Relaxed structures: Ti4Nb2Mo

Films of Ti4Nb2Mo with (001) faces were cut to different thicknesses. Each has the bulk's composition, and bare surfaces. Indices refer to the conventional cell of the ordered crystal (P-1). On the hexagonal axes of the simpler crystal in which Ti and Nb aren't told apart, (001) is of the type {11-20}. The in-plane lattice was held at the bulk's, and all atoms relaxed.

Ti4Nb2Mo (P-1), relaxed in PBEsol:
{"group": "P-1", "cell": {"a": 2.826, "b": 6.88, "c": 6.938, "alpha": 116.42, "beta": 98.44, "gamma": 98.74}, "sites": [["Mo", "1a", 0, 0, 0], ["Nb", "2i", 0.1042, 0.8567, 0.5739], ["Ti", "2i", 0.2233, 0.7249, 0.139], ["Ti", "2i", 0.4522, 0.5824, 0.726]]}

The (001) surface of Ti4Nb2Mo (P-1), 6.0 Å film, relaxed in r2SCAN:
7
Lattice="2.8597 -0.012 0 -1.1115 6.8609 0 0 0 18.1335" pbc="T T F"
Nb 0.172 2.739 6.688
Ti 1.825 5.127 7.343
Ti 1.865 0.927 8.331
Mo 1.017 3.318 9.067
Ti 0.169 5.709 9.803
Ti 0.209 1.508 10.791
Nb 1.862 3.896 11.446

The (001) surface of Ti4Nb2Mo (P-1), 6.0 Å film, relaxed in PBEsol:
7
Lattice="2.8258 0.0051 0 -1.0576 6.7976 0 0 0 18.1335" pbc="T T F"
Nb 0.162 2.723 6.708
Ti 1.831 5.092 7.358
Ti 1.891 0.918 8.333
Mo 1.025 3.296 9.067
Ti 0.158 5.674 9.8
Ti 0.218 1.5 10.776
Nb 1.887 3.87 11.425

The (001) surface of Ti4Nb2Mo (P-1), 12.1 Å film, relaxed in r2SCAN:
14
Lattice="2.8597 -0.012 0 -1.1115 6.8609 0 0 0 24.161" pbc="T T F"
Nb 0.238 2.802 6.688
Ti 1.869 5.127 7.362
Ti 1.831 0.932 8.189
Mo 1.055 3.3 9.059
Ti 0.236 5.708 9.818
Ti 0.181 1.353 10.717
Nb 1.904 3.761 11.606
Nb 1.146 6.192 12.555
Ti 1.121 1.751 13.444
Ti -0.045 4.256 14.343
Mo -0.864 6.665 15.101
Ti 2.331 2.159 15.972
Ti 1.181 4.826 16.799
Nb 1.064 0.302 17.473

The (001) surface of Ti4Nb2Mo (P-1), 12.1 Å film, relaxed in PBEsol:
14
Lattice="2.8258 0.0051 0 -1.0576 6.7976 0 0 0 24.161" pbc="T T F"
Nb 0.223 2.768 6.743
Ti 1.864 5.072 7.408
Ti 1.871 0.915 8.239
Mo 1.058 3.264 9.102
Ti 0.216 5.651 9.84
Ti 0.2 1.333 10.736
Nb 1.917 3.736 11.629
Nb 1.157 6.153 12.532
Ti 1.106 1.753 13.425
Ti 0.031 4.232 14.321
Mo -0.811 6.619 15.059
Ti 2.26 2.176 15.922
Ti 1.21 4.817 16.753
Nb 1.082 0.318 17.418

The (001) surface of Ti4Nb2Mo (P-1), 18.1 Å film, relaxed in r2SCAN:
21
Lattice="2.8597 -0.012 0 -1.1115 6.8609 0 0 0 30.1884" pbc="T T F"
Nb 0.208 2.809 6.649
Ti 1.846 5.137 7.322
Ti 1.81 0.946 8.156
Mo 1.03 3.314 9.021
Ti 0.218 5.725 9.777
Ti 0.159 1.371 10.688
Nb 1.876 3.78 11.56
Nb 1.156 6.215 12.51
Ti 1.129 1.732 13.427
Ti -0.06 4.293 14.232
Mo -0.826 6.647 15.094
Ti 2.379 2.128 15.956
Ti 1.19 4.689 16.762
Nb 1.163 0.206 17.678
Nb 0.443 2.641 18.628
Ti -0.7 5.063 19.501
Ti 2.101 0.696 20.412
Mo 1.289 3.107 21.168
Ti 0.509 5.475 22.033
Ti 0.473 1.284 22.867
Nb 2.111 3.612 23.54

The (001) surface of Ti4Nb2Mo (P-1), 18.1 Å film, relaxed in PBEsol:
21
Lattice="2.8258 0.0051 0 -1.0576 6.7976 0 0 0 30.1884" pbc="T T F"
Nb 0.218 2.778 6.746
Ti 1.868 5.084 7.4
Ti 1.878 0.932 8.243
Mo 1.063 3.283 9.105
Ti 0.227 5.675 9.83
Ti 0.207 1.355 10.747
Nb 1.913 3.758 11.622
Nb 1.157 6.181 12.514
Ti 1.103 1.73 13.454
Ti 0.012 4.27 14.245
Mo -0.777 6.587 15.094
Ti 2.318 2.112 15.943
Ti 1.227 4.652 16.734
Nb 1.173 0.201 17.675
Nb 0.417 2.624 18.567
Ti -0.703 5.022 19.441
Ti 2.103 0.707 20.359
Mo 1.267 3.099 21.083
Ti 0.452 5.45 21.946
Ti 0.462 1.298 22.788
Nb 2.112 3.604 23.442
